Trigonal CoPtNi2Cu2 from first principles

CoPtNi2Cu2 was modelled from CoNiCu (P3m1; itself made from Cu by substitution) by making a 1 + 1 superlattice of Co and Pt (0001) planes.

How was it computed?
Structure relaxed by PBEsol in the program VASP. Also run on that structure: r2SCAN+rVV10 (VASP). Relaxed separately: the machine-learned potential PET-OMat-S.

Computing times, on virtual CPUs of a shared server
Method | k-points | One run
PBEsol (VASP) | 16×16×3 | 2.5 min on 4 CPUs
r2SCAN+rVV10 (VASP) | 16×16×3 | 18 min on 6 CPUs
PET-OMat-S | n/a | under 1 s on 1 CPU
One run is the wall time to compute the 6-atom cell from scratch, at fixed geometry with those k-points, plus any analysis of its bands, orbitals and charges, which differs between methods.

The density of states is a broadened average over interpolated bands, and can be 20% or more from the value at the Fermi level itself. The spins were started parallel, and another order may lie lower. The k-mesh alone can make changes of about 3% in the density of states, so its trend here is hardly resolved.

Where are the atoms?
The crystal is trigonal, P3m1 (No. 156), with a = 2.573 Å, c = 12.286 Å. Its sites are Pt 1b (1/3, 2/3, 0.1679); Co 1b (1/3, 2/3, 0.6701); Ni 1c (2/3, 1/3, 0.3446), 1c (2/3, 1/3, 0.8244); Cu 1a (0, 0, 0.5054), 1a (0, 0, 0.9875).

What is known of its stability?
At 0 K, PET-OMat-S finds no imaginary vibration at the zone centre. In PBEsol it is unstable against its elements.

What does the calculation predict?
Property | PBEsol | PET-OMat-S | r2SCAN+rVV10
Formation energy (eV/atom) | 0.056 | 0.043 | n/a
Spin moment per atom (μB) | 0.46 | n/a | 0.54
Volume per atom (Å³) | 11.74 | 12.19 | n/a
Bulk modulus (GPa) | n/a | 185 | n/a
Density of states within 0.4 eV of E_F (states/eV per atom) | 1.07 | n/a | 0.90

It has no band gap in PBEsol, and the states at the Fermi level are mainly Ni d and Co d.